Orthorhombic Nb3CN2 from first principles

Nb3CN2 was built from Ta3CN2 (Amm2; itself made from TaN by substitution) by replacing Ta by Nb.

Method
PBE: plane-wave DFT (VASP), gave the structure
PET-OMAD-S: machine-learned potential, relaxed for itself

Computing times, on virtual CPUs of a shared server
Method | k-points | One run
PBE (VASP) | 13×9×9 | not given
r2SCAN (Quantum ESPRESSO) | 13×9×9 | 7.1 min on 8 CPUs
PET-OMAD-S | n/a | under 1 s on 1 CPU
One run is the wall time to compute the 6-atom cell from scratch, at fixed geometry with those k-points, plus any analysis of its bands, orbitals and charges, which differs between methods.

The density of states is a broadened average over interpolated bands, and can be 20% or more from the value at the Fermi level itself. The formation energy's elemental references include diamond-cubic C. A review of the runs doubts the density of states, as the average over energy may be far from the value at the Fermi level itself, and can even change the other way.

Properties
Property | Method and value
Formation energy (eV/atom) | PBE gives −0.884, PET-OMAD-S gives −0.941
Volume per atom (Å³) | PBE gives 11.78, PET-OMAD-S gives 11.50
Bulk modulus (GPa) | PET-OMAD-S gives 271
Density of states within 0.4 eV of E_F (states/eV per atom) | PBE gives 0.26

It has no band gap in PBE, and the states at the Fermi level are mainly Nb d.

Stability
At 0 K, PET-OMAD-S finds no imaginary vibration in a supercell of 48 atoms.

Structure
The crystal is orthorhombic (Amm2). Its primitive cell in extended XYZ format, in Å:
6
Lattice="2.9283 0 0 0 4.6143 2.6152 0 -4.6143 2.6152" pbc="T T T"
C 0 0 3.186
N 0 -2.815 3.623
N 0 2.815 3.623
Nb 0 0 0.038
Nb 1.464 -1.534 2.611
Nb 1.464 1.534 2.611